PdCo4 (I4/m)

This crystal was derived from RhCo4 (I4/m) by replacing Rh by Pd.

Method
The geometry is from PBEsol (VASP, 500 eV cutoff) under symmetry constraints. Single-point runs followed with r2SCAN (VASP). Values from the machine-learned potential PET-OMat-S follow a separate relaxation.

Computing times, on virtual CPUs of a shared Intel Xeon server
Method | k-points | One run
PBEsol (VASP) | 12×12×12 | not given
r2SCAN (VASP) | 12×12×12 | not given
PET-OMat-S | n/a | under 1 s on 1 CPU
PBEsol+DMFT (w2dynamics) | 14×14×14 | 11 min on 8 CPUs
One run is the wall time to compute the 5-atom cell from scratch, at fixed geometry with those k-points, plus any analysis of its bands, orbitals and charges, which differs between methods. DMFT's k-points and times are for primitive cells, which can have fewer atoms, and one run covers its bands and all the iterations of its loop.

The density of states is a broadened average over interpolated bands, and can be 20% or more from the value at the Fermi level itself. Bulk PdCo4 was computed with parallel spins. At its relaxed geometry under PBEsol, the lower of two antiparallel starts ends about 95 meV per magnetic atom higher, and no other order was tried.

Structure
Tetragonal, I4/m (No. 87), with a = 5.627 Å, c = 3.576 Å
Co 8h (0.193, 0.408, 0)
Pd 2a (0, 0, 0)

Stability
At 0 K, PET-OMat-S finds no imaginary vibration in a supercell of 40 atoms. In PBEsol it is unstable against its elements.

Properties
Property | PBEsol | PET-OMat-S | r2SCAN
Formation energy (eV/atom) | 0.067 | 0.051 | n/a
Spin moment per atom (μB) | 1.40 | n/a | 1.53
Volume per atom (Å³) | 11.32 | 11.86 | n/a
Bulk modulus (GPa) | n/a | 166 | n/a
Density of states at E_F (states/eV per atom) | 1.03 | n/a | 0.89

It has no band gap in PBEsol, and the states at the Fermi level are mainly Co d. Dynamical mean-field theory (PBEsol+DMFT in w2dynamics; U = 7.3 eV and J = 0.88 eV on Co d; U = 5.1 eV and J = 0.7 eV on Pd d) describes the paramagnet at 600 K. Such results depend on U and J. The paramagnet is a metal whose quasiparticles are damped, so its mass enhancement is rough. It has a mass enhancement of 2.6 and unscreened d moments of up to 1.0 μB.